Relaxed structures: Sc2NbZn

One point defect at a time was put into Sc2NbZn: Nb-on-Sc antisite; Sc-on-Zn antisite; Sc-on-Nb antisite. The perfect cell has 32 atoms. Its lattice was held, and the atoms relaxed.

Sc2NbZn (P4/mmm), relaxed in PBEsol:
{"group": "P4/mmm", "cell": {"a": 3.075, "c": 7.975}, "sites": [["Nb", "1c", 0.5, 0.5, 0], ["Sc", "2g", 0, 0, 0.2644], ["Zn", "1d", 0.5, 0.5, 0.5]]}

A neutral Nb-on-Sc antisite in Sc2NbZn (P4/mmm), 32-atom cell, relaxed in r2SCAN:
{"group": "I4mm", "cell": {"a": 8.838, "c": 16.001}, "sites": [["Nb", "2a", 0, 0, 0.1206], ["Nb", "8d", 0, 0.2562, 0.9994], ["Nb", "8d", 0, 0.2757, 0.5016], ["Sc", "2a", 0, 0, 0.3811], ["Sc", "2a", 0, 0, 0.6222], ["Sc", "2a", 0, 0, 0.8741], ["Sc", "4b", 0, 0.5, 0.1438], ["Sc", "4b", 0, 0.5, 0.3567], ["Sc", "8c", 0.248, 0.248, 0.1342], ["Sc", "8c", 0.2484, 0.2484, 0.3669], ["Zn", "8d", 0, 0.2241, 0.2493], ["Zn", "8d", 0, 0.2312, 0.7489]]}

A neutral Nb-on-Sc antisite in Sc2NbZn (P4/mmm), 32-atom cell, relaxed in PBEsol:
{"group": "I4mm", "cell": {"a": 8.696, "c": 15.951}, "sites": [["Nb", "2a", 0, 0, 0.1194], ["Nb", "8d", 0, 0.256, 0.9989], ["Nb", "8d", 0, 0.2753, 0.5019], ["Sc", "2a", 0, 0, 0.3822], ["Sc", "2a", 0, 0, 0.6207], ["Sc", "2a", 0, 0, 0.8746], ["Sc", "4b", 0, 0.5, 0.1428], ["Sc", "4b", 0, 0.5, 0.3575], ["Sc", "8c", 0.248, 0.248, 0.1329], ["Sc", "8c", 0.2481, 0.2481, 0.3684], ["Zn", "8d", 0, 0.2254, 0.2494], ["Zn", "8d", 0, 0.2325, 0.7491]]}

A neutral Sc-on-Zn antisite in Sc2NbZn (P4/mmm), 32-atom cell, relaxed in r2SCAN:
{"group": "I4/mmm", "cell": {"a": 8.838, "c": 16.001}, "sites": [["Nb", "4d", 0, 0.5, 0.25], ["Nb", "4e", 0, 0, 0.2479], ["Nb", "8f", 0.25, 0.25, 0.25], ["Sc", "2a", 0, 0, 0], ["Sc", "16n", 0, 0.2466, 0.3837], ["Sc", "16n", 0, 0.2571, 0.1217], ["Zn", "2b", 0, 0, 0.5], ["Zn", "4c", 0, 0.5, 0], ["Zn", "8h", 0.2425, 0.2425, 0]]}

A neutral Sc-on-Zn antisite in Sc2NbZn (P4/mmm), 32-atom cell, relaxed in PBEsol:
{"group": "I4/mmm", "cell": {"a": 8.696, "c": 15.951}, "sites": [["Nb", "4d", 0, 0.5, 0.25], ["Nb", "4e", 0, 0, 0.2494], ["Nb", "8f", 0.25, 0.25, 0.25], ["Sc", "2a", 0, 0, 0], ["Sc", "16n", 0, 0.2472, 0.3826], ["Sc", "16n", 0, 0.2555, 0.1226], ["Zn", "2b", 0, 0, 0.5], ["Zn", "4c", 0, 0.5, 0], ["Zn", "8h", 0.2441, 0.2441, 0]]}

A neutral Sc-on-Nb antisite in Sc2NbZn (P4/mmm), 32-atom cell, relaxed in r2SCAN:
{"group": "I4/mmm", "cell": {"a": 8.838, "c": 16.001}, "sites": [["Nb", "2b", 0, 0, 0.5], ["Nb", "4c", 0, 0.5, 0], ["Nb", "8h", 0.2433, 0.2433, 0.5], ["Sc", "2a", 0, 0, 0], ["Sc", "16n", 0, 0.2487, 0.3655], ["Sc", "16n", 0, 0.2546, 0.1346], ["Zn", "4d", 0, 0.5, 0.25], ["Zn", "4e", 0, 0, 0.2455], ["Zn", "8f", 0.25, 0.25, 0.25]]}

A neutral Sc-on-Nb antisite in Sc2NbZn (P4/mmm), 32-atom cell, relaxed in PBEsol:
{"group": "I4/mmm", "cell": {"a": 8.696, "c": 15.951}, "sites": [["Nb", "2b", 0, 0, 0.5], ["Nb", "4c", 0, 0.5, 0], ["Nb", "8h", 0.2441, 0.2441, 0.5], ["Sc", "2a", 0, 0, 0], ["Sc", "16n", 0, 0.2488, 0.3667], ["Sc", "16n", 0, 0.2541, 0.1328], ["Zn", "4d", 0, 0.5, 0.25], ["Zn", "4e", 0, 0, 0.2456], ["Zn", "8f", 0.25, 0.25, 0.25]]}
